Relaxed structures: Hf2PtNiGe2

Films of Hf2PtNiGe2 with (11-20) faces were cut to different thicknesses. Each has the bulk's composition, and bare surfaces. Indices refer to the conventional cell of the ordered crystal (R3m). On the cubic axes of the simpler crystal in which Ni and Pt aren't told apart, (11-20) is of the type {110}. The in-plane lattice was held at the bulk's, and all atoms relaxed.

The (11-20) surface of Hf2PtNiGe2 (R3m), 4.2 Å film, relaxed in PBEsol (GPAW):
12
Lattice="7.3056 0.0002 0 -2.4317 6.8831 0 0 0 15.1033" pbc="T T F"
Pt 6.108 0.835 6.388
Ge 3.637 5.051 6.438
Ge 1.287 1.786 6.493
Ni 1.23 4.309 6.559
Hf 3.57 0.012 6.665
Hf -1.213 3.496 6.677
Hf 0.003 0.054 8.426
Hf 2.354 3.454 8.438
Ni 2.446 0.867 8.544
Ge 0.072 5.227 8.61
Ge 4.853 1.609 8.665
Pt 4.892 4.276 8.715

The (11-20) surface of Hf2PtNiGe2 (R3m), 6.3 Å film, relaxed in PBEsol (GPAW):
18
Lattice="7.3056 0.0002 0 -2.4317 6.8831 0 0 0 17.2067" pbc="T T F"
Ge 1.265 1.789 6.487
Hf -1.118 3.51 6.452
Ge 3.469 5.175 6.513
Hf 1.101 6.864 6.51
Pt 6.088 0.867 6.56
Ni 1.217 4.313 6.632
Hf 0.145 0.01 8.603
Ni 2.532 0.785 8.603
Ge 4.802 1.656 8.603
Hf 2.408 3.365 8.603
Pt 4.949 4.235 8.603
Ge 0.116 5.144 8.603
Pt 6.088 0.867 10.646
Ni 1.217 4.313 10.575
Ge 1.265 1.789 10.72
Ge 3.469 5.175 10.694
Hf 1.101 6.864 10.696
Hf -1.118 3.51 10.755

The (11-20) surface of Hf2PtNiGe2 (R3m), 8.4 Å film, relaxed in PBEsol (GPAW):
24
Lattice="7.3056 0.0002 0 -2.4317 6.8831 0 0 0 19.31" pbc="T T F"
Hf -1.122 3.514 6.445
Hf 3.511 0.007 6.529
Pt 6.063 0.886 6.547
Ge 1.255 1.788 6.5
Ge 3.437 5.213 6.579
Ni 1.208 4.319 6.657
Hf 0.124 0.007 8.573
Ni 2.499 0.809 8.622
Ge 4.811 1.662 8.604
Hf 2.414 3.364 8.605
Pt 4.934 4.253 8.578
Ge 0.105 5.153 8.611
Pt 6.15 0.812 10.732
Ge 1.32 1.712 10.699
Hf -1.092 3.448 10.737
Ni 1.283 4.251 10.688
Ge 3.595 5.104 10.706
Hf 1.198 6.806 10.705
Ni 2.424 0.877 12.653
Ge 4.653 1.771 12.731
Hf 2.295 3.448 12.781
Pt 4.847 4.328 12.763
Ge 0.039 5.23 12.81
Hf 0.094 0.072 12.865
